Relaxed structures: In2GaAl2P5

Biaxial strain was applied to In2GaAl2P5 in the (001) plane. Positive strain is tensile. Indices refer to the conventional cell of the ordered crystal (Cm). The atoms and the rest of the lattice relaxed, so that the only stress is the imposed one.

In2GaAl2P5 (Cm), -1% biaxial strain in the (001) plane, relaxed in PBE (VASP):
{"group": "Cm", "cell": {"a": 13.176, "b": 3.974, "c": 9.864, "beta": 118.71}, "sites": [["Al", "2a", 0.101, 0.5, 0.3998], ["Al", "2a", 0.3069, 0.5, 0.2115], ["Ga", "2a", 0.3936, 0, 0.5874], ["In", "2a", 0.0033, 0, 0.0023], ["In", "2a", 0.1962, 0, 0.7961], ["P", "2a", 0.1139, 0.5, 0.1678], ["P", "2a", 0.1973, 0, 0.5367], ["P", "2a", 0.2992, 0.5, 0.9667], ["P", "2a", 0.4044, 0, 0.3508], ["P", "2a", 0.4842, 0.5, 0.7309]]}

In2GaAl2P5 (Cm), -2% biaxial strain in the (001) plane, relaxed in PBE (VASP):
{"group": "Cm", "cell": {"a": 13.043, "b": 3.933, "c": 9.88, "beta": 118.02}, "sites": [["Al", "2a", 0.1011, 0.5, 0.3996], ["Al", "2a", 0.307, 0.5, 0.2113], ["Ga", "2a", 0.394, 0, 0.5873], ["In", "2a", 0.0034, 0, 0.0016], ["In", "2a", 0.1967, 0, 0.7957], ["P", "2a", 0.1135, 0.5, 0.1679], ["P", "2a", 0.1973, 0, 0.5371], ["P", "2a", 0.2988, 0.5, 0.9671], ["P", "2a", 0.4043, 0, 0.3511], ["P", "2a", 0.484, 0.5, 0.7312]]}

In2GaAl2P5 (Cm), -3% biaxial strain in the (001) plane, relaxed in PBE (VASP):
{"group": "Cm", "cell": {"a": 12.911, "b": 3.893, "c": 9.898, "beta": 117.33}, "sites": [["Al", "2a", 0.1013, 0.5, 0.3994], ["Al", "2a", 0.3071, 0.5, 0.2111], ["Ga", "2a", 0.3944, 0, 0.5872], ["In", "2a", 0.0037, 0, 0.001], ["In", "2a", 0.1971, 0, 0.7954], ["P", "2a", 0.1131, 0.5, 0.1681], ["P", "2a", 0.1972, 0, 0.5375], ["P", "2a", 0.2983, 0.5, 0.9675], ["P", "2a", 0.4041, 0, 0.3514], ["P", "2a", 0.4838, 0.5, 0.7314]]}

In2GaAl2P5 (Cm), -3% biaxial strain in the (001) plane, other dimensions held, relaxed in PBE (VASP):
{"group": "Cm", "cell": {"a": 12.91, "b": 3.893, "c": 9.781, "beta": 118.69}, "sites": [["Al", "2a", 0.101, 0.5, 0.3995], ["Al", "2a", 0.3072, 0.5, 0.2117], ["Ga", "2a", 0.394, 0, 0.587], ["In", "2a", 0.0033, 0, 0.0008], ["In", "2a", 0.1967, 0, 0.7951], ["P", "2a", 0.1136, 0.5, 0.1684], ["P", "2a", 0.1973, 0, 0.5372], ["P", "2a", 0.2988, 0.5, 0.9677], ["P", "2a", 0.4044, 0, 0.3517], ["P", "2a", 0.4837, 0.5, 0.7309]]}
